Crystal record: HfVSnS6 (R3)

This crystal was modelled from HfTiSnS6 (R3; itself made from SnS2 by substitution) by replacing Ti by V.

Method
We optimised the atoms and lattice with plane-wave r2SCAN+D3(BJ) in our DFT code, keeping the symmetry. For comparison we relaxed it with the hybrid HSE06+D3(BJ) (our DFT code).

Computing times, on virtual CPUs of a shared AMD EPYC server
Method | k-points | One run
r2SCAN+D3(BJ) (our DFT code) | 6×6×6 | 1.7 min on 1 CPU
r2SCAN (VASP) | 6×6×6 | not given
HSE06+D3(BJ) (our DFT code) | 6×6×6 | 1.7 min on 6 CPUs
One run is the wall time to compute the 9-atom cell from scratch, at fixed geometry with those k-points, plus any analysis of its bands, orbitals and charges, which differs between methods.

The formation energy's elemental references include the S8 molecule. HSE06+D3(BJ) (our DFT code): In tests on layered crystals, this functional made a layer's own lattice about 1% too small, and put the layers about 3% too close. HSE06+D3(BJ) tends to make a metal's bands too wide and its moments too large, so a GGA is often nearer to measurement. The density of states is a broadened average over interpolated bands, and can be 20% or more from the value at the Fermi level itself.

Structure
The crystal is trigonal (R3). Its primitive cell in JSON:
{"lattice_angstrom": [[3.0939, 1.7863, 5.7331], [-3.0939, 1.7863, 5.7331], [0.0, -3.5725, 5.7331]], "species": ["S", "S", "S", "S", "S", "S", "V", "Sn", "Hf"], "fractional": [[0.078, 0.3913, 0.7763], [0.6059, 0.2367, 0.9129], [0.7763, 0.078, 0.3913], [0.2367, 0.9129, 0.6059], [0.3913, 0.7763, 0.078], [0.9129, 0.6059, 0.2367], [0.9889, 0.9889, 0.9889], [0.3376, 0.3376, 0.3376], [0.6726, 0.6726, 0.6726]]}

Properties
Property | Method and value
Formation energy (eV/atom) | r2SCAN+D3(BJ) gives −1.080, HSE06+D3(BJ) gives −1.045
Volume per atom (Å³) | r2SCAN+D3(BJ) gives 21.12, HSE06+D3(BJ) gives 19.91
Density of states at E_F (states/eV per atom) | r2SCAN+D3(BJ) gives 0.37, HSE06+D3(BJ) gives 0.25
Highest phonon at Γ (cm⁻¹) | r2SCAN+D3(BJ) gives 351

It has no band gap in r2SCAN+D3(BJ), and the states at the Fermi level are mainly V d and S p. It has none in HSE06+D3(BJ) either. Local-orbital vdW-DF2 in the program SIESTA disagrees on the volume per atom, giving 23.98 Å³. The hybrid HSE06+D3(BJ) in the program VASP has no result, as it failed a test of convergence.

Stability
At 0 K, r2SCAN+D3(BJ) finds no imaginary vibration at the zone centre.